Relaxed structures: CaLi2

Films of CaLi2 with (10-10) faces were cut to different thicknesses. Each has the bulk's composition, and bare surfaces. The in-plane lattice was held at the bulk's, and all atoms relaxed.

The (10-10) surface of CaLi2 (P63/mmc), 5.3 Å film, relaxed in PBEsol:
12
Lattice="6.1293 0 0 0 10.0129 0 0 0 16.5651" pbc="T T F"
Li 3.065 2.503 6.49
Ca 0 0.58 6.585
Ca 0 4.427 6.585
Li 1.491 7.51 7.57
Li 4.639 7.51 7.57
Li 3.065 0 8.283
Li 3.065 5.006 8.283
Li 1.491 2.503 8.996
Li 4.639 2.503 8.996
Ca 0 5.586 9.98
Ca 0 9.433 9.98
Li 3.065 7.51 10.075

The (10-10) surface of CaLi2 (P63/mmc), 10.6 Å film, relaxed in PBEsol:
24
Lattice="6.1293 0 0 0 10.0129 0 0 0 21.873" pbc="T T F"
Ca 0 0.582 6.636
Li 3.065 2.503 6.55
Ca 0 4.424 6.636
Li 1.502 7.51 7.536
Li 4.627 7.51 7.536
Li 3.065 0.015 8.327
Li 3.065 4.992 8.327
Li 1.519 2.503 9.117
Li 4.61 2.503 9.117
Ca 0 5.645 10.078
Li 3.065 7.51 10.144
Ca 0 9.374 10.078
Li 0 2.503 11.729
Ca 3.065 0.639 11.795
Ca 3.065 4.368 11.795
Li 1.546 7.51 12.756
Li 4.584 7.51 12.756
Li 0 5.021 13.546
Li 0 9.998 13.546
Li 1.562 2.503 14.337
Li 4.567 2.503 14.337
Ca 3.065 5.589 15.237
Ca 3.065 9.431 15.237
Li 0 7.51 15.323

The (10-10) surface of CaLi2 (P63/mmc), 15.9 Å film, relaxed in PBEsol:
36
Lattice="6.1293 0 0 0 10.0129 0 0 0 27.1808" pbc="T T F"
Ca 0 0.583 6.629
Li 3.065 2.503 6.568
Ca 0 4.424 6.629
Li 1.501 7.51 7.516
Li 4.628 7.51 7.516
Li 3.065 0.013 8.337
Li 3.065 4.993 8.337
Li 1.52 2.503 9.152
Li 4.61 2.503 9.152
Ca 0 5.646 10.071
Li 3.065 7.51 10.119
Ca 0 9.373 10.071
Ca 3.065 0.628 11.816
Li 0 2.503 11.768
Ca 3.065 4.379 11.816
Li 1.54 7.51 12.738
Li 4.589 7.51 12.738
Li 0 0 13.59
Li 0 5.006 13.59
Li 1.54 2.503 14.442
Li 4.589 2.503 14.442
Ca 3.065 5.634 15.365
Li 0 7.51 15.413
Ca 3.065 9.385 15.365
Ca 0 0.64 17.11
Li 3.065 2.503 17.061
Ca 0 4.366 17.11
Li 1.52 7.51 18.029
Li 4.61 7.51 18.029
Li 3.065 5.02 18.843
Li 3.065 10 18.843
Li 1.501 2.503 19.665
Li 4.628 2.503 19.665
Ca 0 5.589 20.551
Li 3.065 7.51 20.612
Ca 0 9.43 20.551
